Relaxed structures: Ga2O3

Films of Ga2O3 with (0001) faces were cut to different thicknesses. Each has the bulk's composition, and bare surfaces. The in-plane lattice was held at the bulk's, and all atoms relaxed.

The (0001) surface of Ga2O3 (R-3c), 4.5 Å film, relaxed in LDA (CP2K):
10
Lattice="4.982 0 0 -2.491 4.3145 0 0 0 16.8793" pbc="T T F"
Ga 2.491 1.438 7.045
O -0.727 1.438 7.319
O 1.609 2.965 7.319
O -0.882 4.225 7.319
Ga 0 0 8.44
Ga 0 2.876 8.44
O 0.727 1.438 9.561
O -1.609 2.965 9.561
O 0.882 4.225 9.561
Ga 2.491 1.438 9.834

The (0001) surface of Ga2O3 (R-3c), 6.7 Å film, relaxed in LDA (CP2K):
15
Lattice="4.982 0 0 -2.491 4.3145 0 0 0 19.1225" pbc="T T F"
Ga 2.491 1.438 7.335
O -0.716 1.496 7.325
O 1.553 2.947 7.325
O -0.837 4.186 7.325
Ga 0 0 8.21
Ga 0 2.876 8.524
O 3.405 0 9.561
O 0.789 1.366 9.561
O -1.702 2.949 9.561
Ga 2.491 1.438 10.599
Ga 0 0 10.912
O 1.654 0.129 11.798
O 4.044 1.368 11.798
O 1.775 2.818 11.798
Ga 0 2.876 11.788

The (0001) surface of Ga2O3 (R-3c), 9.0 Å film, relaxed in LDA (CP2K):
20
Lattice="4.982 0 0 -2.491 4.3145 0 0 0 21.3657" pbc="T T F"
Ga 2.491 1.438 7.253
O -0.718 1.513 7.322
O 1.54 2.936 7.322
O -0.822 4.18 7.322
Ga 0 0 8.179
Ga 0 2.876 8.584
O 3.442 0.006 9.55
O 0.775 1.33 9.55
O 3.255 2.978 9.55
Ga 2.491 1.438 10.439
Ga 0 0 10.926
O 1.716 0.108 11.816
O 4.03 1.432 11.816
O 1.727 2.775 11.816
Ga 0 2.876 12.782
Ga 2.491 1.438 13.187
O 0.822 1.573 14.044
O -1.54 2.816 14.044
O 0.718 4.24 14.044
Ga 0 0 14.113
